Computed properties of RuCu3 (P4/mmm)

This crystal was built from CoCu3 (P4/mmm; itself made from Cu by substitution) by replacing Co by Ru.

The geometry is from PBEsol (GPAW, 650 eV cutoff) under symmetry constraints. Values from the machine-learned potential PET-OMat-S and LDA (VASP) follow a separate relaxation.

Computing times, on virtual CPUs of a shared server
Method | k-points | One run
PBEsol (GPAW) | 14×14×5 | 90 s on 2 CPUs
LDA (VASP) | 14×14×5 | not given
r2SCAN (VASP) | 14×14×5 | not given
PET-OMat-S | n/a | under 1 s on 1 CPU
One run is the wall time to compute the 4-atom cell from scratch, at fixed geometry with those k-points, plus any analysis of its bands, orbitals and charges, which differs between methods.

The density of states is a broadened average over interpolated bands, and can be 20% or more from the value at the Fermi level itself. The Fermi velocity is from interpolated bands, which at times puts it 10 to 20% too low.

Property | PBEsol | PET-OMat-S | LDA
Formation energy (eV/atom) | 0.189 | 0.184 | 0.192
Volume per atom (Å³) | 12.00 | 12.42 | 11.64
Bulk modulus (GPa) | n/a | 173 | n/a
Density of states at E_F (states/eV per atom) | 0.80 | n/a | 0.77
Highest phonon at Γ (cm⁻¹) | 258 | 241 | n/a
Mean Fermi velocity (10⁵ m/s) | 4.3 | n/a | 4.4

It has no band gap in PBEsol, and the states at the Fermi level are mainly Ru d and Cu d.

At 0 K, PBEsol finds no imaginary vibration at the zone centre. In PBEsol it is unstable against its elements.

data_RuCu3
_symmetry_space_group_name_H-M 'P4/mmm'
_symmetry_Int_Tables_number 123
_cell_length_a 2.533
_cell_length_b 2.533
_cell_length_c 7.483
_cell_angle_alpha 90
_cell_angle_beta 90
_cell_angle_gamma 90
loop_
_atom_site_label
_atom_site_fract_x
_atom_site_fract_y
_atom_site_fract_z
Ru1 0 0 0
Cu1 0.5 0.5 0.2597
Cu2 0 0 0.5